Relaxed structures: RbLiSe

Films of RbLiSe with (100) faces were cut to different thicknesses. Each has the bulk's composition, and bare surfaces. Indices refer to the conventional cell of the ordered crystal (P4/nmm). The in-plane lattice was held at the bulk's, and all atoms relaxed.

The (100) surface of RbLiSe (P4/nmm), 6.8 Å film, relaxed in PBEsol (GPAW):
9
Lattice="4.5662 0 0 0 7.4364 0 0 0 17.5617" pbc="T T F"
Rb 2.283 4.825 6.384
Se 2.283 1.236 6.556
Li 0 0.286 6.754
Rb 0 2.574 8.781
Se 0 5.928 8.781
Li 2.283 7.381 8.781
Li 0 0.286 10.808
Se 2.283 1.236 11.006
Rb 2.283 4.825 11.178

The (100) surface of RbLiSe (P4/nmm), 11.4 Å film, relaxed in PBEsol (GPAW):
15
Lattice="4.5662 0 0 0 7.4364 0 0 0 22.1234" pbc="T T F"
Rb 2.283 4.817 6.359
Se 2.283 1.352 6.603
Li 0 0.357 6.731
Se 0 5.974 8.683
Li 2.283 7.386 8.739
Rb 0 2.543 8.874
Se 2.283 1.216 11.062
Rb 2.283 4.89 11.062
Li 0 7.355 11.062
Rb 0 2.543 13.249
Se 0 5.974 13.44
Li 2.283 7.386 13.384
Li 0 0.357 15.392
Se 2.283 1.352 15.52
Rb 2.283 4.817 15.765

The (100) surface of RbLiSe (P4/nmm), 16.0 Å film, relaxed in PBEsol (GPAW):
21
Lattice="4.5662 0 0 0 7.4364 0 0 0 26.6851" pbc="T T F"
Rb 2.283 4.859 6.347
Se 2.283 1.409 6.616
Li 0 0.409 6.729
Se 0 6.016 8.66
Li 2.283 7.421 8.738
Rb 0 2.58 8.89
Rb 2.283 4.87 11.024
Li 0 7.359 11.038
Se 2.283 1.246 11.084
Rb 0 2.427 13.343
Se 0 5.963 13.343
Li 2.283 7.337 13.343
Se 2.283 1.246 15.601
Li 0 7.359 15.647
Rb 2.283 4.87 15.661
Rb 0 2.58 17.795
Li 2.283 7.421 17.947
Se 0 6.016 18.025
Li 0 0.409 19.957
Se 2.283 1.409 20.07
Rb 2.283 4.859 20.338

The (100) surface of RbLiSe (P4/nmm), 20.5 Å film, relaxed in PBEsol (GPAW):
27
Lattice="4.5662 0 0 0 7.4364 0 0 0 31.2469" pbc="T T F"
Rb 2.283 4.891 6.341
Se 2.283 1.446 6.615
Li 0 0.444 6.724
Li 2.283 0.017 8.735
Se 0 6.049 8.65
Rb 0 2.611 8.891
Rb 2.283 4.892 11.008
Li 0 7.383 11.03
Se 2.283 1.274 11.087
Se 0 5.978 13.318
Li 2.283 7.345 13.341
Rb 0 2.435 13.352
Se 2.283 1.249 15.623
Rb 2.283 4.822 15.623
Li 0 7.336 15.623
Rb 0 2.435 17.895
Se 0 5.978 17.929
Li 2.283 7.345 17.906
Se 2.283 1.274 20.159
Rb 2.283 4.892 20.239
Li 0 7.383 20.217
Rb 0 2.611 22.356
Li 2.283 0.017 22.512
Se 0 6.049 22.597
Li 0 0.444 24.523
Se 2.283 1.446 24.632
Rb 2.283 4.891 24.906
